Relaxed structures: CuAsSe2

The amount of Mn in CuAsSe2 was varied, by putting it in place of one Cu atom in cells of 64, 32 and 16 atoms. In each cell the atoms and the lattice relaxed.

CuAsSe2 (Pnma), relaxed in LDA (VASP):
{"group": "Pnma", "cell": {"a": 6.106, "b": 3.795, "c": 14.316}, "sites": [["As", "4c", 0.2432, 0.25, 0.0609], ["Cu", "4c", 0.2414, 0.25, 0.8283], ["Se", "4c", 0.1345, 0.25, 0.4095], ["Se", "4c", 0.141, 0.75, 0.1721]]}

CuAsSe2 (Pnma), relaxed in HSE06+D3(BJ) (our DFT code):
{"group": "Pnma", "cell": {"a": 6.091, "b": 3.76, "c": 14.479}, "sites": [["As", "4c", 0.2419, 0.25, 0.0601], ["Cu", "4c", 0.2454, 0.25, 0.8256], ["Se", "4c", 0.127, 0.25, 0.411], ["Se", "4c", 0.1434, 0.75, 0.1682]]}

Mn substituting for Cu in CuAsSe2 (Pnma), 6.25% Mn, spin-polarized, relaxed in r2SCAN+D3(BJ) (our DFT code):
64
Lattice="-6.1593 7.7235 0.0022 -6.1593 -7.7235 0.0022 6.1541 0 14.7275" pbc="T T T"
As -4.646 -2.895 1.019
As -10.789 0.965 1.002
As -4.634 0.965 1.024
As -4.646 4.826 1.019
Se -8.438 -2.898 1.388
Se -2.279 -2.894 1.386
Se -8.428 0.965 1.372
Se -2.272 0.965 1.385
Se -5.288 -4.831 2.534
Cu -7.65 -0.958 2.522
Se -5.287 -0.968 2.547
Cu -1.492 -0.967 2.534
Cu -7.65 2.889 2.522
Se -5.287 2.899 2.547
Cu -1.492 2.898 2.534
Se -5.288 6.762 2.534
Cu -4.578 -4.835 4.808
Se -2.214 -4.815 4.79
Se -8.374 -0.978 4.792
Cu -4.584 -0.967 4.829
Se -2.217 -0.953 4.804
Cu -4.584 2.898 4.829
Se -2.217 2.883 4.804
Cu -4.578 6.766 4.808
Se -5.356 -2.912 5.974
Se -5.365 0.965 5.975
Se 0.811 0.965 5.983
Se -5.356 4.843 5.974
As -1.567 -2.859 6.313
As -7.734 0.965 6.282
As -1.55 0.965 6.348
As -1.567 4.789 6.313
As -4.643 -4.781 8.337
As 1.516 -1.012 8.335
As -4.578 -0.972 8.379
As -4.578 2.903 8.379
Se -0.791 -4.759 8.717
Se -6.95 -1.034 8.72
Se -0.834 -0.972 8.746
Se -0.834 2.902 8.746
Se -3.967 -2.89 9.911
Cu -1.601 -2.881 9.94
Se -3.952 0.965 9.908
Cu -1.578 0.965 9.913
Se 2.133 0.965 9.881
Se -3.967 4.821 9.911
Cu -1.601 4.812 9.94
Mn -1.517 -6.758 9.988
Cu -4.667 -2.885 12.198
Se -0.873 -2.884 12.209
Cu 1.492 -2.908 12.196
Cu -4.627 0.965 12.183
Se -0.849 0.965 12.184
Cu 1.529 0.965 12.197
Se -0.873 4.815 12.209
Se -0.828 -6.758 12.377
Se -3.878 -0.962 13.343
Se 2.262 -0.979 13.347
Se -3.878 2.893 13.343
Se 2.262 2.91 13.347
As -1.52 -0.943 13.717
As -1.52 2.874 13.717
As -1.558 -4.734 13.807
As 4.601 -1.059 13.804

Mn substituting for Cu in CuAsSe2 (Pnma), 6.25% Mn, spin-polarized, relaxed in rVV10 (our DFT code):
64
Lattice="-6.323 7.9287 -0.0007 -6.323 -7.9287 -0.0007 6.3246 0 15.0302" pbc="T T T"
As -11.002 0.991 1.045
As -4.692 -2.975 1.062
As -4.679 0.991 1.068
As -4.692 4.957 1.062
Se -8.574 -2.971 1.392
Se -2.251 -2.975 1.392
Se -8.566 0.991 1.379
Se -2.247 0.991 1.401
Cu -7.766 -0.981 2.548
Cu -7.766 2.963 2.548
Se -5.354 -4.958 2.613
Se -5.355 -0.995 2.623
Cu -1.443 -0.996 2.553
Se -5.355 2.977 2.623
Cu -1.443 2.978 2.553
Se -5.354 6.94 2.613
Cu -4.614 -4.961 4.94
Se -2.203 -4.944 4.868
Se -8.526 -1.002 4.868
Se -2.204 -0.981 4.877
Se -2.204 2.963 4.877
Cu -4.614 6.943 4.94
Cu -4.619 -0.99 4.955
Cu -4.619 2.973 4.955
Se -5.419 -2.984 6.112
Se -5.425 0.991 6.114
Se 0.914 0.991 6.12
Se -5.419 4.966 6.112
As -1.537 -2.937 6.416
As -7.864 0.991 6.392
As -1.537 4.919 6.416
As -1.516 0.991 6.45
As -4.819 -4.903 8.539
As 1.504 -1.044 8.54
As -4.78 -0.988 8.574
As -4.78 2.971 8.574
Se -0.902 -4.912 8.907
Se -7.225 -1.034 8.907
Se -0.919 -1.001 8.909
Se -0.919 2.983 8.909
Mn -1.655 -6.938 10.15
Se -4.138 -2.958 10.135
Cu -1.723 -2.956 10.109
Se -4.105 0.991 10.126
Cu -1.683 0.991 10.077
Se 2.16 0.991 10.114
Se -4.138 4.94 10.135
Cu -1.723 4.938 10.109
Se -0.966 -2.961 12.429
Cu -4.826 0.991 12.447
Se -0.942 0.991 12.406
Se -0.966 4.944 12.429
Se -0.921 -6.938 12.54
Cu -4.874 -2.963 12.475
Cu 1.449 -2.983 12.476
Cu 1.48 0.991 12.469
Se -4.067 -0.986 13.631
Se 2.242 -1.002 13.637
Se -4.067 2.968 13.631
Se 2.242 2.984 13.637
As -1.665 -4.879 14.036
As 4.658 -1.067 14.037
As -1.635 -0.972 13.973
As -1.635 2.954 13.973

Mn substituting for Cu in CuAsSe2 (Pnma), 6.25% Mn, spin-polarized, relaxed in r2SCAN+rVV10 (our DFT code):
64
Lattice="-6.1677 7.7351 0.0022 -6.1677 -7.7351 0.0022 6.1625 0 14.7508" pbc="T T T"
As -4.655 -2.899 1.021
As -10.806 0.967 1.004
As -4.643 0.967 1.026
As -4.655 4.833 1.021
Se -8.452 -2.902 1.392
Se -2.284 -2.899 1.39
Se -8.442 0.967 1.376
Se -2.277 0.967 1.39
Se -5.299 -4.839 2.539
Cu -7.664 -0.959 2.527
Cu -1.498 -0.969 2.539
Cu -7.664 2.893 2.527
Cu -1.498 2.902 2.539
Se -5.299 6.773 2.539
Se -5.299 -0.97 2.552
Se -5.299 2.903 2.552
Cu -4.588 -4.843 4.815
Se -2.222 -4.822 4.797
Se -8.39 -0.98 4.799
Cu -4.594 -0.969 4.836
Se -2.224 -0.954 4.811
Cu -4.594 2.902 4.836
Se -2.224 2.888 4.811
Cu -4.588 6.776 4.815
Se -5.365 -2.917 5.982
Se -5.375 0.967 5.982
Se 0.81 0.967 5.99
Se -5.365 4.851 5.982
As -1.572 -2.863 6.323
As -7.747 0.967 6.291
As -1.572 4.796 6.323
As -1.555 0.967 6.358
As -4.647 -4.787 8.35
As 1.52 -1.014 8.347
As -4.582 -0.974 8.392
As -4.582 2.908 8.392
Se -0.79 -4.766 8.732
Se -6.957 -1.035 8.734
Se -0.833 -0.973 8.762
Se -0.833 2.907 8.762
Se -3.969 -2.894 9.927
Se -3.953 0.967 9.924
Cu -1.576 0.967 9.93
Se 2.14 0.967 9.896
Se -3.969 4.828 9.927
Mn -1.515 -6.768 10.007
Cu -1.6 -2.886 9.956
Cu -1.6 4.82 9.956
Cu -4.67 -2.889 12.216
Se -0.871 -2.888 12.227
Cu 1.498 -2.913 12.214
Cu -4.628 0.967 12.202
Se -0.846 0.967 12.202
Cu 1.535 0.967 12.215
Se -0.871 4.822 12.227
Se -0.824 -6.768 12.399
Se -3.881 -0.964 13.361
Se 2.267 -0.981 13.366
Se -3.881 2.897 13.361
Se 2.267 2.914 13.366
As -1.519 -0.945 13.738
As -1.519 2.878 13.738
As -1.558 -4.741 13.829
As 4.609 -1.061 13.827

Mn substituting for Cu in CuAsSe2 (Pnma), 6.25% Mn, spin-polarized, relaxed in HSE06+D3(BJ) (our DFT code):
64
Lattice="-6.0645 7.6325 -0.0017 -6.0645 -7.6325 -0.0017 6.0687 0 14.4961" pbc="T T T"
As -4.623 -2.861 0.907
As -10.667 0.954 0.88
As -4.601 0.954 0.904
As -4.623 4.769 0.907
Se -8.34 -2.86 1.304
Se -2.275 -2.864 1.305
Se -8.326 0.954 1.284
Se -2.26 0.954 1.302
Se -5.197 -4.776 2.425
Se -5.194 -0.956 2.435
Se -5.194 2.864 2.435
Se -5.197 6.684 2.425
Cu -1.501 -0.958 2.51
Cu -7.56 -0.942 2.492
Cu -7.56 2.85 2.492
Cu -1.501 2.866 2.51
Cu -4.548 -4.781 4.717
Cu -4.555 -0.956 4.737
Cu -4.555 2.864 4.737
Cu -4.548 6.689 4.717
Se -2.178 -4.754 4.777
Se -8.242 -0.97 4.775
Se -2.181 -0.933 4.792
Se -2.181 2.841 4.792
Se -5.311 -2.879 5.934
Se -5.318 0.954 5.933
Se -5.311 4.787 5.934
Se 0.766 0.954 5.953
As -1.6 -2.818 6.291
As -7.67 0.954 6.255
As -1.576 0.954 6.341
As -1.6 4.726 6.291
As -4.512 -4.723 8.116
As 1.553 -1.001 8.118
As -4.46 -0.961 8.151
As -4.46 2.869 8.151
Se -0.748 -4.714 8.511
Se -6.813 -1.01 8.509
Se -0.781 -0.962 8.549
Se -0.781 2.87 8.549
Se -3.904 -2.855 9.683
Se -3.889 0.954 9.67
Se 2.115 0.954 9.659
Se -3.904 4.763 9.683
Cu -1.532 -2.856 9.787
Cu -1.506 0.954 9.768
Cu -1.532 4.765 9.787
Mn -1.436 -6.678 9.867
Cu 1.513 -2.875 11.989
Cu -4.551 -2.849 11.988
Cu -4.508 0.954 11.957
Cu 1.564 0.954 11.986
Se -0.858 -2.847 12.074
Se -0.824 0.954 12.051
Se -0.858 4.755 12.074
Se -0.802 -6.678 12.258
Se 2.268 -0.968 13.202
Se -3.781 -0.947 13.19
Se -3.781 2.855 13.19
Se 2.268 2.876 13.202
As -1.439 -0.928 13.588
As -1.439 2.836 13.588
As -1.476 -4.668 13.687
As 4.589 -1.056 13.689

Mn substituting for Cu in CuAsSe2 (Pnma), 12.5% Mn, spin-polarized, relaxed in r2SCAN+D3(BJ) (our DFT code):
32
Lattice="-6.154 3.9124 0.0008 6.154 3.9124 -0.0008 0.0021 -3.9124 -14.7342" pbc="T T T"
As -4.663 0.978 -13.684
As 1.501 0.978 -13.688
Se -2.301 0.978 -13.328
Se 3.863 0.978 -13.338
Cu -1.512 -0.983 -12.228
Se 0.851 -0.97 -12.2
Cu -1.512 2.939 -12.228
Se 0.851 2.926 -12.2
Se -2.238 -0.971 -9.956
Se -2.239 2.927 -9.956
Cu 1.549 -0.973 -9.914
Cu 1.549 2.929 -9.914
Se 0.777 0.978 -8.775
Se 0.772 4.891 -8.812
As -1.593 0.978 -8.478
As 4.564 0.978 -8.502
As 1.573 2.917 -6.37
As -4.581 2.951 -6.369
Se -0.782 -1.049 -5.993
Se -0.782 3.005 -5.993
Se 2.209 0.978 -4.849
Cu -1.571 4.891 -4.756
Se 2.158 4.891 -4.838
Mn -1.473 0.978 -4.745
Cu 1.575 0.978 -2.552
Se -0.827 4.891 -2.491
Cu 1.552 4.891 -2.507
Se -0.789 0.978 -2.353
Se -3.853 2.944 -1.415
Se 2.301 2.924 -1.416
As 4.629 2.871 -0.95
As -1.525 2.997 -0.949

Mn substituting for Cu in CuAsSe2 (Pnma), 12.5% Mn, spin-polarized, relaxed in rVV10 (our DFT code):
32
Lattice="-6.318 4.0104 -0.0012 6.318 4.0104 0.0012 -0.0029 -4.0104 -14.9824" pbc="T T T"
As -4.728 1.003 -13.9
As 1.597 1.003 -13.901
Se -2.297 1.003 -13.566
Se 4.026 1.003 -13.574
Cu -1.486 -1.01 -12.456
Cu -1.486 3.015 -12.456
Se 0.924 -0.997 -12.381
Se 0.924 3.002 -12.381
Se -2.246 -0.998 -10.131
Se -2.246 3.003 -10.131
Cu 1.658 -1.004 -10.048
Cu 1.658 3.009 -10.048
Se 0.86 1.003 -8.9
Se 0.854 5.013 -8.923
As -1.579 1.003 -8.615
As 4.74 1.003 -8.635
As -4.763 3.035 -6.471
As 1.555 2.98 -6.469
Se -0.871 -1.052 -6.089
Se -0.871 3.057 -6.089
Mn -1.606 1.003 -4.874
Se 2.224 1.003 -4.914
Cu -1.673 5.013 -4.868
Se 2.19 5.013 -4.904
Cu 1.541 1.003 -2.569
Se -0.906 5.013 -2.557
Se -0.879 1.003 -2.478
Cu 1.52 5.013 -2.533
Se -4.031 3.017 -1.425
Se 2.288 2.999 -1.424
As 4.69 2.959 -1.005
As -1.628 3.057 -1.006

Mn substituting for Cu in CuAsSe2 (Pnma), 12.5% Mn, spin-polarized, relaxed in r2SCAN+rVV10 (our DFT code):
32
Lattice="-6.1623 3.918 0.0006 6.1623 3.918 -0.0006 0.0015 -3.918 -14.7594" pbc="T T T"
As -4.671 0.979 -13.706
As 1.5 0.979 -13.71
Se 3.866 0.979 -13.359
Se -2.306 0.979 -13.349
Cu -1.517 -0.984 -12.248
Se 0.849 -0.972 -12.219
Cu -1.517 2.943 -12.248
Se 0.849 2.931 -12.219
Se -2.245 -0.972 -9.974
Se -2.245 2.931 -9.974
Cu 1.548 -0.974 -9.931
Cu 1.548 2.933 -9.931
Se 0.777 0.979 -8.791
Se 0.771 4.897 -8.829
As -1.597 0.979 -8.494
As 4.567 0.979 -8.518
As 1.576 2.921 -6.381
As -4.586 2.956 -6.381
Se -0.782 -1.05 -6.003
Se -0.782 3.009 -6.003
Se 2.215 0.979 -4.857
Mn -1.473 0.979 -4.751
Cu -1.57 4.897 -4.763
Se 2.163 4.897 -4.846
Cu 1.582 0.979 -2.557
Se -0.825 4.897 -2.496
Cu 1.556 4.897 -2.512
Se -0.785 0.979 -2.356
Se -3.857 2.948 -1.42
Se 2.305 2.929 -1.421
As 4.637 2.875 -0.952
As -1.526 3.002 -0.951

Mn substituting for Cu in CuAsSe2 (Pnma), 12.5% Mn, spin-polarized, relaxed in HSE06+D3(BJ) (our DFT code):
32
Lattice="-6.0729 3.8593 -0.0075 6.0729 3.8593 0.0075 -0.0179 -3.8593 -14.4666" pbc="T T T"
As -4.652 0.965 -13.567
As 1.439 0.965 -13.559
Se -2.307 0.965 -13.156
Se 3.781 0.965 -13.154
Se 0.85 -0.958 -12.052
Se 0.85 2.887 -12.052
Cu -1.519 -0.969 -11.985
Cu -1.519 2.899 -11.985
Se -2.218 -0.954 -9.706
Cu 1.481 -0.959 -9.739
Se -2.218 2.884 -9.706
Cu 1.481 2.889 -9.739
Se 0.705 4.824 -8.588
Se 0.712 0.965 -8.547
As 4.432 0.965 -8.25
As -1.64 0.965 -8.227
As -4.496 2.907 -6.359
As 1.577 2.882 -6.352
Se -0.765 -1.039 -5.952
Se -0.765 2.968 -5.952
Se 2.156 0.965 -4.841
Se 2.123 4.824 -4.823
Mn -1.427 0.965 -4.649
Cu -1.539 4.824 -4.647
Cu 1.584 0.965 -2.528
Cu 1.566 4.824 -2.482
Se -0.822 4.824 -2.377
Se -0.785 0.965 -2.243
Se -3.781 2.906 -1.316
Se 2.292 2.883 -1.309
As 4.606 2.832 -0.807
As -1.466 2.957 -0.815

Mn substituting for Cu in CuAsSe2 (Pnma), 25% Mn, spin-polarized, relaxed in r2SCAN+D3(BJ) (our DFT code):
16
Lattice="0 -3.9785 0 -6.1555 0 0.0241 0.0567 0 -14.6927" pbc="T T T"
As -4.617 -2.984 -13.613
Se -2.25 -2.984 -13.283
Se -5.239 -0.995 -12.154
Cu -1.448 -0.995 -12.218
Cu -4.551 -0.995 -9.855
Se -2.184 -0.995 -9.945
Se -5.308 -2.984 -8.784
As -1.515 -2.984 -8.521
As -4.453 -0.995 -6.288
Se -0.759 -0.995 -6.054
Se -4.036 -2.984 -4.788
Mn -1.531 -2.984 -4.765
Cu -4.616 -2.984 -2.445
Se -0.829 -2.984 -2.343
Se -3.881 -0.995 -1.401
As -1.573 -0.995 -0.892

Mn substituting for Cu in CuAsSe2 (Pnma), 25% Mn, spin-polarized, relaxed in rVV10 (our DFT code):
16
Lattice="0 -4.0418 0 -6.3382 0 0.0306 0.0732 0 -14.9285" pbc="T T T"
As -4.677 -3.031 -13.815
Se -2.238 -3.031 -13.517
Cu -1.406 -1.01 -12.422
Se -5.333 -1.01 -12.309
Se -2.176 -1.01 -10.1
Cu -4.592 -1.01 -9.968
Se -5.385 -3.031 -8.845
As -1.495 -3.031 -8.621
As -4.645 -1.01 -6.414
Se -0.837 -1.01 -6.14
Mn -1.651 -3.031 -4.896
Se -4.149 -3.031 -4.841
Cu -4.845 -3.031 -2.476
Se -0.924 -3.031 -2.469
Se -4.081 -1.01 -1.391
As -1.687 -1.01 -0.96

Mn substituting for Cu in CuAsSe2 (Pnma), 25% Mn, spin-polarized, relaxed in LDA (VASP):
16
Lattice="0 -3.8368 0 -6.1691 0 0.0717 0.1728 0 -14.1434" pbc="T T T"
As -4.551 -2.878 -13.177
Se -2.138 -2.878 -12.83
Cu -1.329 -0.959 -11.725
Se -5.161 -0.959 -11.621
Se -2.053 -0.959 -9.485
Cu -4.388 -0.959 -9.398
Se -5.149 -2.878 -8.242
As -1.424 -2.878 -7.906
As -4.302 -0.959 -6.197
Se -0.655 -0.959 -5.853
Mn -1.595 -2.878 -4.776
Se -3.96 -2.878 -4.548
Se -0.93 -2.878 -2.418
Cu -4.765 -2.878 -2.329
Se -3.978 -0.959 -1.235
As -1.594 -0.959 -0.832

Mn substituting for Cu in CuAsSe2 (Pnma), 25% Mn, spin-polarized, relaxed in r2SCAN+rVV10 (our DFT code):
16
Lattice="0 -3.9844 0 -6.1636 0 0.0236 0.0555 0 -14.7199" pbc="T T T"
As -4.627 -2.988 -13.641
Se -2.256 -2.988 -13.307
Se -5.251 -0.996 -12.178
Cu -1.455 -0.996 -12.24
Se -2.193 -0.996 -9.966
Cu -4.564 -0.996 -9.877
Se -5.32 -2.988 -8.807
As -1.522 -2.988 -8.539
As -4.456 -0.996 -6.298
Se -0.757 -0.996 -6.064
Se -4.038 -2.988 -4.795
Mn -1.528 -2.988 -4.77
Cu -4.617 -2.988 -2.45
Se -0.825 -2.988 -2.344
Se -3.883 -0.996 -1.405
As -1.572 -0.996 -0.89

Mn substituting for Cu in CuAsSe2 (Pnma), 25% Mn, spin-polarized, relaxed in HSE06+D3(BJ) (our DFT code):
16
Lattice="0 -3.9316 0 -6.0747 0 -0.0039 -0.0097 0 -14.4" pbc="T T T"
As -4.65 -2.949 -13.453
Se -2.307 -2.949 -13.073
Se -5.21 -0.983 -11.999
Cu -1.503 -0.983 -11.971
Cu -4.588 -0.983 -9.674
Se -2.212 -0.983 -9.686
Se -5.367 -2.949 -8.557
As -1.647 -2.949 -8.266
As -4.461 -0.983 -6.352
Se -0.781 -0.983 -5.966
Se -4.023 -2.949 -4.835
Mn -1.515 -2.949 -4.602
Cu -4.441 -2.949 -2.462
Se -0.753 -2.949 -2.218
Se -3.751 -0.983 -1.343
As -1.466 -0.983 -0.775
